Relaxed structures: RuAl

The amount of Be in RuAl was varied, by putting it in place of one Al atom in cells of 54, 32 and 16 atoms. In each cell the atoms and the lattice relaxed.

RuAl (Pm-3m), relaxed in MS-PBEl (VASP):
{"group": "Pm-3m", "cell": {"a": 2.987}, "sites": [["Al", "1b", 0.5, 0.5, 0.5], ["Ru", "1a", 0, 0, 0]]}

Be substituting for Al in RuAl (Pm-3m), 3.7% Be, relaxed in r2SCAN (our DFT code):
{"group": "Pm-3m", "cell": {"a": 8.927}, "sites": [["Al", "6e", 0, 0, 0.3344], ["Al", "8g", 0.3323, 0.3323, 0.3323], ["Al", "12i", 0, 0.3326, 0.3326], ["Be", "1a", 0, 0, 0], ["Ru", "1b", 0.5, 0.5, 0.5], ["Ru", "6f", 0.1667, 0.5, 0.5], ["Ru", "8g", 0.163, 0.163, 0.163], ["Ru", "12j", 0.1669, 0.1669, 0.5]]}

Be substituting for Al in RuAl (Pm-3m), 3.7% Be, relaxed in PBEsol (our DFT code):
{"group": "Pm-3m", "cell": {"a": 8.908}, "sites": [["Al", "6e", 0, 0, 0.3342], ["Al", "8g", 0.3322, 0.3322, 0.3322], ["Al", "12i", 0, 0.3325, 0.3325], ["Be", "1a", 0, 0, 0], ["Ru", "1b", 0.5, 0.5, 0.5], ["Ru", "6f", 0.1666, 0.5, 0.5], ["Ru", "8g", 0.1628, 0.1628, 0.1628], ["Ru", "12j", 0.1668, 0.1668, 0.5]]}

Be substituting for Al in RuAl (Pm-3m), 3.7% Be, relaxed in HSE06 (our DFT code):
{"group": "Pm-3m", "cell": {"a": 8.895}, "sites": [["Al", "6e", 0, 0, 0.3355], ["Al", "8g", 0.3327, 0.3327, 0.3327], ["Al", "12i", 0, 0.3327, 0.3327], ["Be", "1a", 0, 0, 0], ["Ru", "1b", 0.5, 0.5, 0.5], ["Ru", "6f", 0.1664, 0.5, 0.5], ["Ru", "8g", 0.1628, 0.1628, 0.1628], ["Ru", "12j", 0.1672, 0.1672, 0.5]]}

Be substituting for Al in RuAl (Pm-3m), 6.25% Be, relaxed in r2SCAN (our DFT code):
{"group": "Fm-3m", "cell": {"a": 11.887}, "sites": [["Al", "4b", 0, 0, 0.5], ["Al", "8c", 0.25, 0.25, 0.25], ["Al", "24d", 0, 0.25, 0.25], ["Al", "24e", 0, 0, 0.2514], ["Be", "4a", 0, 0, 0], ["Ru", "32f", 0.1224, 0.1224, 0.1224], ["Ru", "32f", 0.1256, 0.1256, 0.3744]]}

Be substituting for Al in RuAl (Pm-3m), 6.25% Be, relaxed in PBEsol (our DFT code):
{"group": "Fm-3m", "cell": {"a": 11.86}, "sites": [["Al", "4b", 0, 0, 0.5], ["Al", "8c", 0.25, 0.25, 0.25], ["Al", "24d", 0, 0.25, 0.25], ["Al", "24e", 0, 0, 0.2512], ["Be", "4a", 0, 0, 0], ["Ru", "32f", 0.1222, 0.1222, 0.1222], ["Ru", "32f", 0.1256, 0.1256, 0.3744]]}

Be substituting for Al in RuAl (Pm-3m), 6.25% Be, relaxed in HSE06 (our DFT code):
{"group": "Fm-3m", "cell": {"a": 11.844}, "sites": [["Al", "4b", 0, 0, 0.5], ["Al", "8c", 0.25, 0.25, 0.25], ["Al", "24d", 0, 0.25, 0.25], ["Al", "24e", 0, 0, 0.2514], ["Be", "4a", 0, 0, 0], ["Ru", "32f", 0.1223, 0.1223, 0.1223], ["Ru", "32f", 0.1256, 0.1256, 0.3744]]}

Be substituting for Al in RuAl (Pm-3m), 12.5% Be, relaxed in r2SCAN (our DFT code):
{"group": "Pm-3m", "cell": {"a": 5.922}, "sites": [["Al", "1b", 0.5, 0.5, 0.5], ["Al", "3c", 0, 0.5, 0.5], ["Al", "3d", 0, 0, 0.5], ["Be", "1a", 0, 0, 0], ["Ru", "8g", 0.2463, 0.2463, 0.2463]]}

Be substituting for Al in RuAl (Pm-3m), 12.5% Be, relaxed in PBEsol (our DFT code):
{"group": "Pm-3m", "cell": {"a": 5.908}, "sites": [["Al", "1b", 0.5, 0.5, 0.5], ["Al", "3c", 0, 0.5, 0.5], ["Al", "3d", 0, 0, 0.5], ["Be", "1a", 0, 0, 0], ["Ru", "8g", 0.2461, 0.2461, 0.2461]]}

Be substituting for Al in RuAl (Pm-3m), 12.5% Be, relaxed in MS-PBEl (VASP):
{"group": "Pm-3m", "cell": {"a": 5.932}, "sites": [["Al", "1b", 0.5, 0.5, 0.5], ["Al", "3c", 0, 0.5, 0.5], ["Al", "3d", 0, 0, 0.5], ["Be", "1a", 0, 0, 0], ["Ru", "8g", 0.2464, 0.2464, 0.2464]]}

Be substituting for Al in RuAl (Pm-3m), 12.5% Be, relaxed in MS2 (VASP):
{"group": "Pm-3m", "cell": {"a": 5.913}, "sites": [["Al", "1b", 0.5, 0.5, 0.5], ["Al", "3c", 0, 0.5, 0.5], ["Al", "3d", 0, 0, 0.5], ["Be", "1a", 0, 0, 0], ["Ru", "8g", 0.2462, 0.2462, 0.2462]]}

Be substituting for Al in RuAl (Pm-3m), 12.5% Be, relaxed in HSE06 (our DFT code):
{"group": "Pm-3m", "cell": {"a": 5.901}, "sites": [["Al", "1b", 0.5, 0.5, 0.5], ["Al", "3c", 0, 0.5, 0.5], ["Al", "3d", 0, 0, 0.5], ["Be", "1a", 0, 0, 0], ["Ru", "8g", 0.2464, 0.2464, 0.2464]]}
